Relaxed structures: KLiBe2P2

In KLiBe2P2, every P atom was replaced by As or Sb. Each began in the structure of KLiBe2P2, and the atoms and the lattice relaxed within its symmetry.

KLiBe2P2 (P-3m1), relaxed in MS0 (VASP):
{"group": "P-3m1", "cell": {"a": 3.672, "c": 8.766}, "sites": [["Be", "2d", "1/3", "2/3", 0.3056], ["K", "1a", 0, 0, 0], ["Li", "1b", 0, 0, 0.5], ["P", "2d", "1/3", "2/3", 0.7061]]}

KLiBe2As2 (P-3m1), relaxed in PBEsol (Quantum ESPRESSO):
{"group": "P-3m1", "cell": {"a": 3.827, "c": 8.558}, "sites": [["As", "2d", "1/3", "2/3", 0.7036], ["Be", "2d", "1/3", "2/3", 0.3198], ["K", "1a", 0, 0, 0], ["Li", "1b", 0, 0, 0.5]]}

KLiBe2As2 (P-3m1), relaxed in MS0 (VASP):
{"group": "P-3m1", "cell": {"a": 3.818, "c": 8.917}, "sites": [["As", "2d", "1/3", "2/3", 0.7067], ["Be", "2d", "1/3", "2/3", 0.3097], ["K", "1a", 0, 0, 0], ["Li", "1b", 0, 0, 0.5]]}

KLiBe2Sb2 (P-3m1), relaxed in PBEsol (Quantum ESPRESSO) (doubtful: two programs disagree under PBEsol):
{"group": "P-3m1", "cell": {"a": 4.164, "c": 8.473}, "sites": [["Be", "2d", "1/3", "2/3", 0.3767], ["K", "1a", 0, 0, 0], ["Li", "1b", 0, 0, 0.5], ["Sb", "2d", "1/3", "2/3", 0.7024]]}

KLiBe2Sb2 (P-3m1), relaxed in MS0 (VASP):
{"group": "P-3m1", "cell": {"a": 4.175, "c": 8.866}, "sites": [["Be", "2d", "1/3", "2/3", 0.3595], ["K", "1a", 0, 0, 0], ["Li", "1b", 0, 0, 0.5], ["Sb", "2d", "1/3", "2/3", 0.7001]]}

KLiBe2As2 (P-3m1), held on the lattice of KLiBe2P2, relaxed in r2SCAN (VASP):
{"group": "P-3m1", "cell": {"a": 3.682, "c": 8.764}, "sites": [["As", "2d", "1/3", "2/3", 0.7087], ["Be", "2d", "1/3", "2/3", 0.3051], ["K", "1a", 0, 0, 0], ["Li", "1b", 0, 0, 0.5]]}

KLiBe2As2 (P-3m1), held on the lattice of KLiBe2P2, relaxed in PBEsol (Quantum ESPRESSO):
{"group": "P-3m1", "cell": {"a": 3.677, "c": 8.484}, "sites": [["As", "2d", "1/3", "2/3", 0.706], ["Be", "2d", "1/3", "2/3", 0.318], ["K", "1a", 0, 0, 0], ["Li", "1b", 0, 0, 0.5]]}

KLiBe2As2 (P-3m1), held on the lattice of KLiBe2P2, relaxed in MS0 (VASP):
{"group": "P-3m1", "cell": {"a": 3.672, "c": 8.766}, "sites": [["As", "2d", "1/3", "2/3", 0.7069], ["Be", "2d", "1/3", "2/3", 0.3114], ["K", "1a", 0, 0, 0], ["Li", "1b", 0, 0, 0.5]]}
